Relaxed structures: IrCo2Ni3Al6

In IrCo2Ni3Al6, one Ni atom in 6 (8-fold site) was replaced by Cu or Rh. All runs used one cell of 24 atoms, in which the atoms and the lattice relaxed.

IrCo2Ni3Al6 (Fmmm), spin-polarized, relaxed in PBE (VASP):
{"group": "Fmmm", "cell": {"a": 5.76, "b": 5.761, "c": 17.805}, "sites": [["Al", "8f", 0.25, 0.25, 0.25], ["Al", "16j", 0.25, 0.25, 0.088], ["Co", "8i", 0, 0, 0.1661], ["Ir", "4a", 0, 0, 0], ["Ni", "4b", 0, 0, 0.5], ["Ni", "8i", 0, 0, 0.3287]]}

Cu substituting for Ni (8-fold site) in IrCo2Ni3Al6 (Fmmm), 1 in 6, spin-polarized, relaxed in PBE (VASP):
24
Lattice="-4.0854 4.0854 0 -4.0839 -4.0839 0 -2.042 -2.042 8.9101" pbc="T T T"
Ni -6.127 -2.041 0.044
Ni -2.042 -2.042 0.007
Ir -4.085 0.001 0
Al -4.08 -2.045 1.568
Al -6.13 0.005 1.568
Al -2.039 -0.003 1.568
Al -4.089 2.046 1.568
Co -4.085 0.001 2.935
Co -4.084 -4.084 2.964
Ni -6.127 -2.041 3.047
Ni -2.042 -2.042 3.05
Al -4.085 -2.021 4.436
Al -6.106 0 4.436
Al -2.063 0.001 4.436
Al -4.084 2.022 4.436
Ni -4.085 0.001 5.845
Cu -4.084 -4.084 5.857
Co -6.127 -2.041 5.954
Co -2.042 -2.042 5.951
Al -6.158 -4.083 7.358
Al -8.169 -2.072 7.358
Al -4.085 -2.01 7.358
Al -6.096 0.001 7.358
Ir -2.042 -2.042 8.907

Rh substituting for Ni (8-fold site) in IrCo2Ni3Al6 (Fmmm), 1 in 6, spin-polarized, relaxed in PBE (VASP):
24
Lattice="-4.086 4.086 0 -4.0866 -4.0866 0 -2.0433 -2.0433 8.9161" pbc="T T T"
Ir -4.087 -4.087 0.022
Ir -4.086 0 0.009
Ni -6.13 -2.044 0.052
Al -4.077 -2.044 1.568
Al -6.13 0.009 1.568
Al -2.042 -0.01 1.568
Al -4.096 2.044 1.568
Co -4.086 0 2.945
Co -4.087 -4.087 2.967
Ni -6.13 -2.044 3.032
Ni -2.043 -2.043 3.04
Al -4.087 -2.015 4.433
Al -6.101 -0.001 4.433
Al -2.072 0.001 4.433
Al -4.085 2.014 4.433
Rh -4.087 -4.087 5.89
Co -6.13 -2.044 5.948
Ni -4.086 0 5.854
Co -2.043 -2.043 5.954
Al -6.17 -4.088 7.372
Al -8.174 -2.084 7.372
Al -4.086 -2.004 7.372
Al -6.09 0 7.372
Ni -4.087 -4.087 8.869
